Relaxed structures: TeO2

In TeO2, every Te atom was replaced by S or Se. Each began in the structure of TeO2, and the atoms and the lattice relaxed within its symmetry.

TeO2 (Fdd2), relaxed in TM (VASP):
{"group": "Fdd2", "cell": {"a": 7.894, "b": 10.419, "c": 4.414}, "sites": [["O", "16b", 0.0946, 0.3095, 0.5359], ["Te", "8a", 0, 0, 0.9853]]}

SeO2 (Fdd2), unstable to distortion according to a learned potential, relaxed in r2SCAN (our DFT code) (doubtful: two programs disagree under PBEsol):
{"group": "Fdd2", "cell": {"a": 8.026, "b": 9.976, "c": 4.241}, "sites": [["O", "16b", 0.1094, 0.3092, 0.5228], ["Se", "8a", 0, 0, 0.0116]]}

SeO2 (Fdd2), unstable to distortion according to a learned potential, relaxed in TM (VASP):
{"group": "Fdd2", "cell": {"a": 7.867, "b": 9.896, "c": 4.15}, "sites": [["O", "16b", 0.1045, 0.308, 0.5282], ["Se", "8a", 0, 0, 0.0007]]}
